Relaxed structures: Si3N4

In Si3N4, one N atom in 24 (site 1 of 2) was replaced by C, O or S. All runs used one cell of 42 atoms, in which the atoms and the lattice relaxed.

C substituting for N (site 1 of 2) in Si3N4 (P63/m), 1 in 24, spin-polarized, relaxed in PBE:
{"group": "P-6", "cell": {"a": 7.707, "c": 8.765}, "sites": [["C", "1a", 0, 0, 0], ["N", "1d", "1/3", "2/3", 0.5], ["N", "2g", 0, 0, 0.3295], ["N", "2h", "1/3", "2/3", 0.1671], ["N", "3j", 0.3751, 0.3693, 0], ["N", "3k", 0.3364, 0.0346, 0.5], ["N", "6l", 0.3415, 0.0377, 0.1684], ["N", "6l", 0.3655, 0.3643, 0.3338], ["Si", "3j", 0.2708, 0.1089, 0], ["Si", "3k", 0.0734, 0.564, 0.5], ["Si", "6l", 0.0734, 0.564, 0.1672], ["Si", "6l", 0.2615, 0.1038, 0.3331]]}

O substituting for N (site 1 of 2) in Si3N4 (P63/m), 1 in 24, relaxed in PBE:
{"group": "P-6", "cell": {"a": 7.669, "c": 8.827}, "sites": [["N", "1d", "1/3", "2/3", 0.5], ["N", "2g", 0, 0, 0.3305], ["N", "2h", "1/3", "2/3", 0.1658], ["N", "3j", 0.367, 0.3645, 0], ["N", "3k", 0.3361, 0.0345, 0.5], ["N", "6l", 0.3355, 0.0341, 0.167], ["N", "6l", 0.3685, 0.3655, 0.3332], ["O", "1a", 0, 0, 0], ["Si", "3j", 0.2721, 0.1068, 0], ["Si", "3k", 0.0728, 0.564, 0.5], ["Si", "6l", 0.0735, 0.5642, 0.1667], ["Si", "6l", 0.261, 0.1041, 0.3345]]}

S substituting for N (site 1 of 2) in Si3N4 (P63/m), 1 in 24, relaxed in PBE:
{"group": "P-6", "cell": {"a": 7.736, "c": 8.886}, "sites": [["N", "1d", "1/3", "2/3", 0.5], ["N", "2g", 0, 0, 0.3346], ["N", "2h", "1/3", "2/3", 0.1688], ["N", "3j", 0.0013, 0.6253, 0], ["N", "3k", 0.3402, 0.0375, 0.5], ["N", "6l", 0.0036, 0.6403, 0.3351], ["N", "6l", 0.3529, 0.0459, 0.1731], ["S", "1a", 0, 0, 0], ["Si", "3j", 0.3182, 0.1292, 0], ["Si", "3k", 0.0738, 0.565, 0.5], ["Si", "6l", 0.0753, 0.5673, 0.1711], ["Si", "6l", 0.2608, 0.1035, 0.3355]]}
